Relaxed structures: MnCoPtNi

Superlattices of MnCoPtNi and FeCoPtNi were built with (100) interfaces. Each has n planes of Mn and then n of Fe, and n was varied. Indices refer to the conventional cell of the ordered crystal (Pmmm). On the tetragonal axes of the simpler crystal in which Mn and Co aren't told apart, (100) is of the type {100}. Each stands free: its atoms and lattice relaxed, so the two kinds of layer share one in-plane lattice. The two pure crystals are given unstrained, in the same structure.

MnCoPtNi (Pmmm), spin-polarized, relaxed in BLYP (SIESTA):
{"group": "Pmmm", "cell": {"a": 3.758, "b": 3.771, "c": 3.777}, "sites": [["Co", "1d", 0.5, 0, 0.5], ["Mn", "1a", 0, 0, 0], ["Ni", "1g", 0, 0.5, 0.5], ["Pt", "1f", 0.5, 0.5, 0]]}

MnFeCo2Pt2Ni2 (Pmmm), 1 + 1 superlattice, spin-polarized, relaxed in BLYP (SIESTA):
{"group": "Pmmm", "cell": {"a": 3.727, "b": 3.801, "c": 7.48}, "sites": [["Co", "2s", 0.5, 0, 0.2403], ["Fe", "1a", 0, 0, 0], ["Mn", "1c", 0, 0, 0.5], ["Ni", "1f", 0.5, 0.5, 0], ["Ni", "1h", 0.5, 0.5, 0.5], ["Pt", "2r", 0, 0.5, 0.2475]]}

MnFeCo2Pt2Ni2 (Pmmm), 2 + 2 superlattice, spin-polarized, relaxed in PBE (VASP):
{"group": "Pmmm", "cell": {"a": 3.666, "b": 3.73, "c": 14.735}, "sites": [["Co", "1b", 0.5, 0, 0], ["Co", "1d", 0.5, 0, 0.5], ["Co", "2s", 0.5, 0, 0.2549], ["Fe", "2q", 0, 0, 0.3756], ["Mn", "2q", 0, 0, 0.1255], ["Ni", "2t", 0.5, 0.5, 0.1264], ["Ni", "2t", 0.5, 0.5, 0.3763], ["Pt", "1e", 0, 0.5, 0], ["Pt", "1g", 0, 0.5, 0.5], ["Pt", "2r", 0, 0.5, 0.2522]]}

MnFeCo2Pt2Ni2 (Pmmm), 2 + 2 superlattice, spin-polarized, relaxed in BLYP (SIESTA):
{"group": "Pmmm", "cell": {"a": 3.728, "b": 3.798, "c": 14.944}, "sites": [["Co", "1b", 0.5, 0, 0], ["Co", "1d", 0.5, 0, 0.5], ["Co", "2s", 0.5, 0, 0.2561], ["Fe", "2q", 0, 0, 0.3757], ["Mn", "2q", 0, 0, 0.1259], ["Ni", "2t", 0.5, 0.5, 0.1265], ["Ni", "2t", 0.5, 0.5, 0.3765], ["Pt", "1e", 0, 0.5, 0], ["Pt", "1g", 0, 0.5, 0.5], ["Pt", "2r", 0, 0.5, 0.2526]]}

FeCoPtNi (Pmmm), spin-polarized, relaxed in BLYP (SIESTA):
{"group": "Pmmm", "cell": {"a": 3.688, "b": 3.706, "c": 3.821}, "sites": [["Co", "1f", 0.5, 0.5, 0], ["Fe", "1a", 0, 0, 0], ["Ni", "1d", 0.5, 0, 0.5], ["Pt", "1g", 0, 0.5, 0.5]]}
